Crystal record: KFe2BiAs (I4mm)

The starting structure is that of KFe2As2 (I4/mmm), with half of the As replaced by Bi in one ordered arrangement.

The geometry is from PBEsol (VASP, 450 eV cutoff) under symmetry constraints. Single-point runs followed with r2SCAN (VASP). Values from the machine-learned potential MACE-MPA-0 follow a separate relaxation.

Computing times, on virtual CPUs of a shared server
Method | k-points | One run
PBEsol (VASP) | 10×10×10 | 2.6 min on 2 CPUs
r2SCAN (VASP) | 10×10×10 | 7.2 min on 2 CPUs
MACE-MPA-0 | n/a | under 1 s on 1 CPU
One run is the wall time to compute the 5-atom cell from scratch, at fixed geometry with those k-points, plus any analysis of its bands, orbitals and charges, which differs between methods.

The density of states is a broadened average over interpolated bands, and can be 20% or more from the value at the Fermi level itself. Bulk KFe2BiAs was computed with parallel spins. At its relaxed geometry under PBEsol, the lower of two antiparallel starts ends about 15 meV per magnetic atom higher, and no other order was tried.

The crystal is tetragonal (I4mm). Its primitive cell in extended XYZ format, in Å:
5
Lattice="0 0 3.5671 0 -3.5671 0 8.3805 1.7835 1.7835" pbc="T T T"
K 0.386 0 3.567
Fe 3.985 -1.784 3.567
Fe 3.985 0 1.784
As 2.424 -1.784 1.784
Bi 5.982 0 3.567

Property | PBEsol | MACE-MPA-0 | r2SCAN
Formation energy (eV/atom) | −0.086 | −0.067 | n/a
Spin moment per atom (μB) | 0.71 | n/a | 0.84
Volume per atom (Å³) | 21.33 | 22.59 | n/a
Density of states at E_F (states/eV per atom) | 0.53 | n/a | 0.49

It has no band gap in PBEsol, and the states at the Fermi level are mainly Fe d.

At 0 K, MACE-MPA-0 finds almost no stiffness against one strain.